Relaxed structures: Fe3Co3Si2

The amount of As in Fe3Co3Si2 was varied, by putting it in place of one Si atom (next to 5 Co and 3 Fe) in cells of 32 and 16 atoms. In each cell the atoms and the lattice relaxed.

Fe3Co3Si2 (R3m), spin-polarized, relaxed in PBEsol (VASP):
{"group": "R3m", "cell": {"a": 3.919, "c": 19.212}, "sites": [["Co", "3a", 0, 0, 0.125], ["Co", "3a", 0, 0, 0.3761], ["Co", "3a", 0, 0, 0.8739], ["Fe", "3a", 0, 0, 0.2506], ["Fe", "3a", 0, 0, 0.6251], ["Fe", "3a", 0, 0, 0.7493], ["Si", "3a", 0, 0, 0.5007], ["Si", "3a", 0, 0, 0.9993]]}

As substituting for Si (next to 5 Co and 3 Fe) in Fe3Co3Si2 (R3m), 12.5% As, spin-polarized, relaxed in PBEsol (VASP):
{"group": "R3m", "cell": {"a": 7.859, "c": 19.271}, "sites": [["As", "3a", 0, 0, 0.9991], ["Co", "3a", 0, 0, 0.1257], ["Co", "3a", 0, 0, 0.3759], ["Co", "3a", 0, 0, 0.8728], ["Co", "9b", 0.0008, 0.5004, 0.874], ["Co", "9b", 0.0024, 0.5012, 0.3765], ["Co", "9b", 0.1668, 0.3336, 0.4582], ["Fe", "3a", 0, 0, 0.2508], ["Fe", "3a", 0, 0, 0.625], ["Fe", "3a", 0, 0, 0.7492], ["Fe", "9b", 0.0034, 0.5017, 0.2497], ["Fe", "9b", 0.167, 0.3339, 0.9584], ["Fe", "9b", 0.1683, 0.3367, 0.0835], ["Si", "3a", 0, 0, 0.5006], ["Si", "9b", 0.0001, 0.5001, 0.9993], ["Si", "9b", 0.1667, 0.3334, 0.8341]]}

As substituting for Si (next to 5 Co and 3 Fe) in Fe3Co3Si2 (R3m), 25% As, spin-polarized, relaxed in PBEsol (VASP):
16
Lattice="-3.9374 0 0 1.9687 -3.4099 0 0 2.2733 12.9014" pbc="T T T"
As 0 0 0.021
Fe -1.969 -1.137 0.813
Fe 0 -2.273 1.676
Co 0 0 2.486
Si -1.969 -1.137 3.236
Co 0 -2.273 4.061
Fe 0 0 4.872
Co -1.969 -1.137 5.629
Si -1.969 1.137 6.465
Fe 0 0 7.25
Fe -1.969 -1.137 8.037
Co -1.969 1.137 8.862
Si 0 0 9.637
Co -1.969 -1.137 10.446
Fe -1.969 1.137 11.223
Co 0 0 12.048
